Crystal record: Sc2Al3In3O12 (R3)

This crystal was built from ScIn3O6 (R3; itself made from In2O3 by substitution) by replacing 50% of the In by Al in an ordered pattern.

VASP relaxed the cell in PBEsol, with PBE PAW potentials (O, Al, Sc_sv, In_d), a 520 eV cutoff, Gaussian smearing of 0.02 eV. That geometry also served for r2SCAN+rVV10 (VASP). A copy was also relaxed with the machine-learned potential MACE-MPA-0.

Computing times, on virtual CPUs of a shared server
Method | k-points | One run
PBEsol (VASP) | 5×5×5 | 4.5 min on 2 CPUs
r2SCAN+rVV10 (VASP) | 5×5×5 | 5.6 min on 6 CPUs
MACE-MPA-0 | n/a | under 1 s on 1 CPU
One run is the wall time to compute the 20-atom cell from scratch, at fixed geometry with those k-points, plus any analysis of its bands, orbitals and charges, which differs between methods.

data_Sc2Al3In3O12
_symmetry_space_group_name_H-M 'R3'
_symmetry_Int_Tables_number 146
_cell_length_a 5.199
_cell_length_b 5.199
_cell_length_c 27.448
_cell_angle_alpha 90
_cell_angle_beta 90
_cell_angle_gamma 120
loop_
_atom_site_label
_atom_site_fract_x
_atom_site_fract_y
_atom_site_fract_z
O1 0.3986 0.0176 0.208
O2 0.0643 0.3812 0.0372
O3 0.2903 0.3424 0.2872
O4 0.3352 0.3017 0.1269
Sc1 0 0 0.4317
Sc2 0 0 0.931
Al1 0 0 0.322
Al2 0 0 0.8267
In1 0 0 0.185
In2 0 0 0.6783
In3 0 0 0.0735
Al3 0 0 0.5738

Property | PBEsol | MACE-MPA-0 | r2SCAN+rVV10
Band gap (eV) | 3.07 | n/a | 3.76
Formation energy (eV/atom) | −2.645 | −2.683 | n/a
Volume per atom (Å³) | 10.71 | 11.04 | n/a
Bulk modulus (GPa) | n/a | 173 | n/a

In PBEsol the gap is nearly direct in this ordered cell; the valence edge is mainly O p; the conduction edge is mainly In s and O s.

At 0 K, MACE-MPA-0 finds no imaginary vibration in a supercell of 80 atoms. Its PBEsol energy of mixing from ScIn3O6 and ScAl3O6 in the R3 structure is +37 meV/atom.